Na8Tl6Co2O9 (P-3)

The starting structure is that of Na14Cd2O9 (P-3), with Cd replaced by Co, and the Na on one of its sites replaced by Tl.

VASP relaxed the atoms and the lattice in PBE+U, with PBE PAW potentials (O, Na_pv, Co, Tl_d), a 520 eV cutoff, Gaussian smearing of 0.05 eV, U = 3.32 eV on Co d and 4×4×2 k-points along the computed cell's own vectors. r2SCAN was run once at that geometry, with no U, from the same starting spins. The spins are collinear and spin–orbit coupling is left out, so no moment has an orbital part. An atom's moment is the part within a sphere round it, so the atoms' moments needn't add up to the cell's. In a test, such moments on V to Ni lay typically 0.2 to 0.4 μB from measured ordered moments. In a test, a search of spin orders like the one below ended with antiparallel spins for three in four known antiferromagnets, and with parallel ones for seven in eight ferromagnets.

Computing times, on virtual CPUs of a shared Intel Xeon server
Method | k-points | Work | Runs | Total CPU time
PBE+U (VASP) | 4×4×2 | 1 cell of 25 atoms, relaxed | 4 | 2.7 h
r2SCAN (VASP) | 4×4×2 | 1 cell of 25 atoms, fixed geometry | 1 | 94 min
A total includes any relaxation, mostly from another method's geometry, and further runs for band edges, spin states, other properties or references, whose cells and meshes can differ.

The atoms moved far, or the cell changed much in shape, as it relaxed. So its bonds may not be those of the starting structure. The PBE+U formation energy is against the pure elements, each relaxed by the same method but with no U on Co. It includes the fitted corrections of Wang et al. (2021) that the Materials Project uses: −0.687 eV for each O and −1.638 eV for each Co. In a test on known compounds, such values lay typically 0.05 eV per atom from measured enthalpies, and over 0.18 in one case of ten. It doesn't show whether the crystal is stable against other compounds.

The crystal is trigonal, P-3 (No. 147), with a = 6.642 Å, c = 12.388 Å. These and the sites are of the conventional cell, and the computed one has 25 atoms.

Element | Site | Position | Spin moment in PBE+U (μB) | Spin moment in r2SCAN (μB)
O | 6g | 0.0736, 0.3710, 0.2532 | 0.06 | 0.08
O | 1a | 0, 0, 0 | 0.00 | 0.00
O | 2d | 1/3, 2/3, 0.0281 | 0.06 | 0.09
Na | 6g | 0.3601, 0.0469, 0.0719 | 0.00 | 0.00
Na | 2c | 0, 0, 0.2015 | 0.00 | 0.00
Co | 2d | 1/3, 2/3, 0.1866 | 2.61 | 2.56
Tl | 6g | 0.0118, 0.3695, 0.6308 | 0.00 | 0.00

Net spin moment of the 25-atom cell: PBE+U gives 6.00 μB, r2SCAN gives 6.08 μB
Formation energy: PBE+U gives −1.209 eV/atom
Volume: PBE+U gives 18.93 Å³ per atom

In PBE+U the state given has parallel spins, and a gap at the computed k-points. Its spins started with sizes of 4 μB on Co. The crystal was first relaxed from a start with parallel spins, and one other pattern of signs was then tried at that geometry. The first state is the one given. The other had antiparallel spins that cancel, and lay within 1 meV per atom of Co of it, above or below. So small a difference leaves the true order open. The relaxation kept the symmetry of the atoms and their starting spins. Any distortions of under 0.02 Å were then averaged out.